Orthorhombic W3Zn2CdIn6 from first principles

This crystal was built from WZnAl2 (I4/mmm) by replacing 33.3% of the Zn by Cd in an ordered pattern, then replacing Al by In.

r2SCAN: meta-GGA DFT, gave the structure
HSE06: hybrid DFT, relaxed for itself
PBEsol: plane-wave DFT, relaxed for itself

Computing times, on virtual CPUs of a shared AMD EPYC server
Method | k-points | One run
r2SCAN | 7×7×7 | 2.8 min on 1 CPU
PBEsol | 7×7×7 | 2 min on 1 CPU
r2SCAN+SOC | 7×7×7 | 5.3 min on 6 CPUs
HSE06 | 7×7×7 | 73 s on 16 CPUs
HSE12 | 7×7×7 | 93 s on 16 CPUs
One run is the wall time to compute the 12-atom cell from scratch, at fixed geometry with those k-points, plus any analysis of its bands, orbitals and charges, which differs between methods.

HSE06 tends to make a metal's bands too wide and its moments too large, so a GGA is often nearer to measurement. The density of states is a broadened average over interpolated bands, and can be 20% or more from the value at the Fermi level itself.

The crystal is orthorhombic (Fmmm). Its primitive cell in POSCAR format:
W3Zn2CdIn6
1.0
-2.0311 -2.0311 -4.4688
2.0311 2.0311 -4.4688
4.0507 -8.1128 0
In Cd Zn W
6 1 2 3
Direct
0.5819 0.9181 0.8362
0.9167 0.5833 0.1667
0.2514 0.2486 0.4971
0.0819 0.4181 0.8362
0.4167 0.0833 0.1667
0.7514 0.7486 0.4971
0.1667 0.8333 0.6667
0.5004 0.4996 0.9993
0.833 0.167 0.334
0.9962 0.0038 0.0076
0.3371 0.6629 0.3257
0.6667 0.3333 0.6667

At 0 K, r2SCAN finds no imaginary vibration at the zone centre. In r2SCAN it is unstable against its elements.

Formation energy (eV/atom): r2SCAN gives 0.415, HSE06 gives 0.433, PBEsol gives 0.420
Volume per atom (Å³): r2SCAN gives 18.40, HSE06 gives 18.41, PBEsol gives 18.06
Bulk modulus (GPa): PBEsol gives 132
Density of states within 0.4 eV of E_F (states/eV per atom): r2SCAN gives 0.17, HSE06 gives 0.10, PBEsol gives 0.30
Shear modulus (GPa): PBEsol gives 74
Debye temperature from elasticity (K): PBEsol gives 321

It has no band gap in r2SCAN, and the states at the Fermi level are mainly W d. It has none in HSE06 or HSE12 either.